RbNa2V3O9 (P-1)

The starting structure is that of KNa2P3O9 (P-1), with P replaced by V, and K replaced by Rb.

VASP relaxed the atoms and the lattice in PBE+U, with PBE PAW potentials (O, Na_pv, V_pv, Rb_sv), a 520 eV cutoff, Gaussian smearing of 0.05 eV, U = 3.25 eV on V d and 4×3×3 k-points along the computed cell's own vectors. r2SCAN was run once at that geometry, with no U, from the same starting spins. The spins are collinear and spin–orbit coupling is left out, so no moment has an orbital part. An atom's moment is the part within a sphere round it, so the atoms' moments needn't add up to the cell's.

Computing times, on virtual CPUs of a shared Intel Xeon server
Method | k-points | Work | Runs | Total CPU time
PBE+U (VASP) | 4×3×3 | 1 cell of 30 atoms, relaxed | 4 | 4.7 h
r2SCAN (VASP) | 4×3×3 | 1 cell of 30 atoms, fixed geometry | 1 | 2.7 h
A total includes any relaxation, mostly from another method's geometry, and further runs for band edges, spin states, other properties or references, whose cells and meshes can differ.

The PBE+U formation energy is against the pure elements, each relaxed by the same method but with no U on V. It includes the fitted corrections of Wang et al. (2021) that the Materials Project uses: −0.687 eV for each O and −1.700 eV for each V. In a test on known compounds, such values lay typically 0.05 eV per atom from measured enthalpies, and over 0.18 in one case of ten. It doesn't show whether the crystal is stable against other compounds.

Net spin moment of the 30-atom cell: PBE+U gives 0.00 μB, r2SCAN gives 0.01 μB
Formation energy: PBE+U gives −2.373 eV/atom
Volume: PBE+U gives 16.30 Å³ per atom

In PBE+U the state given has no atom with a moment of 0.1 μB or more, and a gap at the computed k-points. Its spins started with sizes of 3 μB on V. The crystal was first relaxed from a start with parallel spins, and two other patterns of signs were then tried at that geometry. Both ended with much the same moments as the first. An order that wasn't tried may lie lower. The relaxation kept the symmetry of the atoms and their starting spins. Any distortions of under 0.02 Å were then averaged out.

The crystal is triclinic (P-1). Its 30-atom cell in fractional coordinates:
a, b, c = 7.072, 7.304, 10.202 Å; α, β, γ = 89.59°, 71.25°, 78.96°
O 0.4199 0.6028 0.2183
O 0.5801 0.3972 0.7817
O 0.4854 0.2188 0.1182
O 0.5146 0.7812 0.8818
O 0.1326 0.3773 0.3487
O 0.8674 0.6227 0.6513
O 0.4003 0.0392 0.3811
O 0.5997 0.9608 0.6189
O 0.1645 0.5156 0.0811
O 0.8355 0.4844 0.9189
O 0.7488 0.2195 0.2811
O 0.2512 0.7805 0.7189
O 0.6817 0.6314 0.4358
O 0.3183 0.3686 0.5642
O 0.9947 0.8232 0.4117
O 0.0053 0.1768 0.5883
O 0.2345 0.1056 0.8582
O 0.7655 0.8944 0.1418
Na 0.3152 0.7075 0.4712
Na 0.7854 0.5598 0.1752
Na 0.2146 0.4402 0.8248
Na 0.6848 0.2925 0.5288
V 0.301 0.4392 0.1855
V 0.7899 0.757 0.5189
V 0.611 0.0871 0.232
V 0.389 0.9129 0.768
V 0.699 0.5608 0.8145
V 0.2101 0.243 0.4811
Rb 0.8312 0.0542 0.853
Rb 0.1688 0.9458 0.147

Spin moments in μB, in the same order of atoms:
PBE+U: 0.00 0.00 0.00 0.00 0.00 0.00 0.00 0.00 0.00 0.00 0.00 0.00 0.00 0.00 0.00 0.00 0.00 0.00 0.00 0.00 0.00 0.00 0.00 0.00 0.00 0.00 0.00 0.00 0.00 0.00
r2SCAN: 0.00 0.00 0.00 0.00 0.00 0.00 0.00 0.00 0.00 0.00 0.00 0.00 0.00 0.00 0.00 0.00 0.00 0.00 0.00 0.00 0.00 0.00 0.00 0.00 0.00 0.00 0.00 0.00 0.00 0.00